Computed properties of W3ZrSe4Te4 (P3m1)

This crystal was built from W3MoSe4Te4 (P3m1; itself made from WSe2 by substitution) by replacing Mo by Zr.

Method
The geometry is from rev-vdW-DF2 (VASP, 500 eV cutoff) under symmetry constraints.

Computing times, on virtual CPUs of a shared server
Method | k-points | One run
rev-vdW-DF2 (VASP) | 11×11×1 | not given
rSCAN (GPAW) | 11×11×1 | 3.5 min on 8 CPUs
HSE06 (VASP) | 6×6×1 | not given
One run is the wall time to compute the 12-atom cell from scratch, at fixed geometry with those k-points, plus any analysis of its bands, orbitals and charges, which differs between methods.

The density of states is a broadened average over interpolated bands, and can be 20% or more from the value at the Fermi level itself.

Structure
The crystal is trigonal, P3m1 (No. 156), with a = 3.475 Å, c = 27.372 Å. Its sites are Se 1b (1/3, 2/3, 0.8193), 1b (1/3, 2/3, 0.9382), 1b (1/3, 2/3, 0.2982), 1c (2/3, 1/3, 0.1851); Zr 1c (2/3, 1/3, 0.3605); Te 1c (2/3, 1/3, 0.5646), 1c (2/3, 1/3, 0.6996), 1c (2/3, 1/3, 0.0584), 1b (1/3, 2/3, 0.4389); W 1b (1/3, 2/3, 0.6321), 1c (2/3, 1/3, 0.8788), 1b (1/3, 2/3, 0.1263).

Properties
Method | Formation energy (eV/atom) | Volume per atom (Å³) | Density of states within 0.4 eV of E_F (states/eV per atom)
rev-vdW-DF2 | −0.416 | 23.86 | 0.29

It has no band gap in rev-vdW-DF2, and the states at the Fermi level are mainly Zr d and Te p.